Relaxed structures: In2S3

Shear strain was applied to In2S3 between [0001] and [1-100]. The strain is the decrease of the right angle between them, in hundredths of a radian. Only the atoms relaxed in the strained cells.

In2S3 (R-3c), +1.5% shear strain between [0001] and [1-100], relaxed in HSE06 (our DFT code):
{"group": "C2/c", "cell": {"a": 11.409, "b": 6.587, "c": 6.962, "beta": 122.25}, "sites": [["In", "8f", 0.1059, 0.2502, 0.0657], ["S", "4e", 0, 0.0485, 0.25], ["S", "8f", 0.1492, 0.3983, 0.7489]]}

In2S3 (R-3c), +1.5% shear strain between [0001] and [1-100], relaxed in PBEsol (our DFT code):
{"group": "C2/c", "cell": {"a": 11.385, "b": 6.573, "c": 6.941, "beta": 122.28}, "sites": [["In", "8f", 0.106, 0.2502, 0.066], ["S", "4e", 0, 0.047, 0.25], ["S", "8f", 0.1485, 0.3975, 0.7484]]}

In2S3 (R-3c), +1.5% shear strain between [0001] and [1-100], relaxed in r2SCAN (our DFT code):
{"group": "C2/c", "cell": {"a": 11.434, "b": 6.601, "c": 6.984, "beta": 122.21}, "sites": [["In", "8f", 0.105, 0.2502, 0.0632], ["S", "4e", 0, 0.0495, 0.25], ["S", "8f", 0.1498, 0.3988, 0.7488]]}

In2S3 (R-3c), +1.5% shear strain between [0001] and [1-100], relaxed in r2SCAN+rVV10 (our DFT code):
{"group": "C2/c", "cell": {"a": 11.399, "b": 6.581, "c": 6.952, "beta": 122.27}, "sites": [["In", "8f", 0.1053, 0.2502, 0.064], ["S", "4e", 0, 0.0494, 0.25], ["S", "8f", 0.1498, 0.3988, 0.7486]]}

In2S3 (R-3c), +1.5% shear strain between [0001] and [1-100], relaxed in LDA (CP2K):
{"group": "C2/c", "cell": {"a": 11.328, "b": 6.54, "c": 6.885, "beta": 122.4}, "sites": [["In", "8f", 0.1068, 0.2502, 0.0685], ["S", "4e", 0, 0.0462, 0.25], ["S", "8f", 0.1481, 0.3971, 0.7483]]}

In2S3 (R-3c), +3% shear strain between [0001] and [1-100], relaxed in HSE06 (our DFT code):
{"group": "C2/c", "cell": {"a": 11.41, "b": 6.587, "c": 6.914, "beta": 121.64}, "sites": [["In", "8f", 0.1067, 0.2503, 0.066], ["S", "4e", 0, 0.0484, 0.25], ["S", "8f", 0.1492, 0.3974, 0.7479]]}

In2S3 (R-3c), +3% shear strain between [0001] and [1-100], relaxed in PBEsol (our DFT code):
{"group": "C2/c", "cell": {"a": 11.386, "b": 6.573, "c": 6.893, "beta": 121.67}, "sites": [["In", "8f", 0.1066, 0.2504, 0.0662], ["S", "4e", 0, 0.0469, 0.25], ["S", "8f", 0.1485, 0.3963, 0.7468]]}

In2S3 (R-3c), +3% shear strain between [0001] and [1-100], relaxed in r2SCAN (our DFT code):
{"group": "C2/c", "cell": {"a": 11.435, "b": 6.601, "c": 6.936, "beta": 121.6}, "sites": [["In", "8f", 0.1057, 0.2504, 0.0634], ["S", "4e", 0, 0.0495, 0.25], ["S", "8f", 0.1498, 0.3979, 0.7476]]}

In2S3 (R-3c), +3% shear strain between [0001] and [1-100], relaxed in r2SCAN+rVV10 (our DFT code):
{"group": "C2/c", "cell": {"a": 11.4, "b": 6.581, "c": 6.904, "beta": 121.66}, "sites": [["In", "8f", 0.106, 0.2504, 0.0641], ["S", "4e", 0, 0.0493, 0.25], ["S", "8f", 0.1497, 0.3977, 0.7472]]}

In2S3 (R-3c), +3% shear strain between [0001] and [1-100], relaxed in LDA (CP2K):
{"group": "C2/c", "cell": {"a": 11.329, "b": 6.54, "c": 6.838, "beta": 121.79}, "sites": [["In", "8f", 0.1076, 0.2503, 0.0687], ["S", "4e", 0, 0.046, 0.25], ["S", "8f", 0.148, 0.3959, 0.7466]]}

In2S3 (R-3c), +4.5% shear strain between [0001] and [1-100], relaxed in HSE06 (our DFT code):
{"group": "C2/c", "cell": {"a": 11.411, "b": 6.587, "c": 6.866, "beta": 121.02}, "sites": [["In", "8f", 0.1075, 0.2505, 0.0664], ["S", "4e", 0, 0.0485, 0.25], ["S", "8f", 0.1493, 0.3964, 0.7469]]}

In2S3 (R-3c), +4.5% shear strain between [0001] and [1-100], relaxed in PBEsol (our DFT code):
{"group": "C2/c", "cell": {"a": 11.388, "b": 6.573, "c": 6.845, "beta": 121.06}, "sites": [["In", "8f", 0.1073, 0.2506, 0.0665], ["S", "4e", 0, 0.0467, 0.25], ["S", "8f", 0.1485, 0.3952, 0.7453]]}

In2S3 (R-3c), +4.5% shear strain between [0001] and [1-100], relaxed in r2SCAN (our DFT code):
{"group": "C2/c", "cell": {"a": 11.437, "b": 6.601, "c": 6.888, "beta": 120.99}, "sites": [["In", "8f", 0.1065, 0.2505, 0.0637], ["S", "4e", 0, 0.0494, 0.25], ["S", "8f", 0.1499, 0.3968, 0.7464]]}

In2S3 (R-3c), +4.5% shear strain between [0001] and [1-100], relaxed in LDA (VASP):
{"group": "C2/c", "cell": {"a": 11.306, "b": 6.526, "c": 6.791, "beta": 121.09}, "sites": [["In", "8f", 0.1078, 0.2505, 0.0677], ["S", "4e", 0, 0.0464, 0.25], ["S", "8f", 0.1483, 0.395, 0.7449]]}

In2S3 (R-3c), +4.5% shear strain between [0001] and [1-100], relaxed in r2SCAN+rVV10 (our DFT code):
{"group": "C2/c", "cell": {"a": 11.402, "b": 6.581, "c": 6.857, "beta": 121.04}, "sites": [["In", "8f", 0.1067, 0.2505, 0.0645], ["S", "4e", 0, 0.0491, 0.25], ["S", "8f", 0.1498, 0.3966, 0.7459]]}
